Monoclinic Mn2Rh2SbAs3 from first principles

Mn2Rh2SbAs3 was built from Mn2Rh2SbBi3 (Pm; itself made from MnBi by substitution) by replacing Bi by As.

PBE: plane-wave DFT, gave the structure
MACE-MPA-0: machine-learned potential, relaxed for itself

Computing times, on virtual CPUs of a shared Intel Xeon (Granite Rapids) server
Method | k-points | One run
PBE | 7×4×3 | 2 min on 12 CPUs
MACE-MPA-0 | n/a | under 1 s on 1 CPU
One run is the wall time to compute the 16-atom cell from scratch, at fixed geometry with those k-points, plus any analysis of its bands, orbitals and charges, which differs between methods.

The cell's proportions changed by 26% as it relaxed. The density of states is a broadened average over interpolated bands, and can be 20% or more from the value at the Fermi level itself. The formation energy's elemental references include antiferromagnetic fcc Mn. Bulk Mn2Rh2SbAs3 was computed with one antiparallel order, which can lower its symmetry. At its relaxed geometry under PBE, the parallel order ends within 15 meV per magnetic atom, so the true order is left open.

The crystal is monoclinic (Pm). Its primitive cell in extended XYZ format, in Å:
16
Lattice="0 3.5824 0 0.0327 0 6.3165 11.2425 0 0.0402" pbc="T T T"
Mn 2.845 0 5.956
Mn 2.781 1.791 3.664
Mn 8.467 0 5.976
Mn 8.402 1.791 3.686
Rh 0.032 0 0.185
Rh 0.091 1.791 2.886
Rh 5.653 0 0.204
Rh 5.713 1.791 2.906
Sb 3.856 0 2.12
Sb 9.477 0 2.14
As 4.449 1.791 5.273
As 1.222 0 4.234
As 1.719 1.791 1.008
As 10.071 1.791 5.294
As 6.842 0 4.254
As 7.34 1.791 1.027

At 0 K, MACE-MPA-0 finds no imaginary vibration in a supercell of 64 atoms.

Property | Method and value
Formation energy (eV/atom) | PBE gives −0.302, MACE-MPA-0 gives −0.331
Volume per atom (Å³) | PBE gives 15.90, MACE-MPA-0 gives 16.44
Bulk modulus (GPa) | MACE-MPA-0 gives 66
Density of states within 0.4 eV of E_F (states/eV per atom) | PBE gives 0.59

It has no band gap in PBE, and the states at the Fermi level are mainly Mn d and Rh d.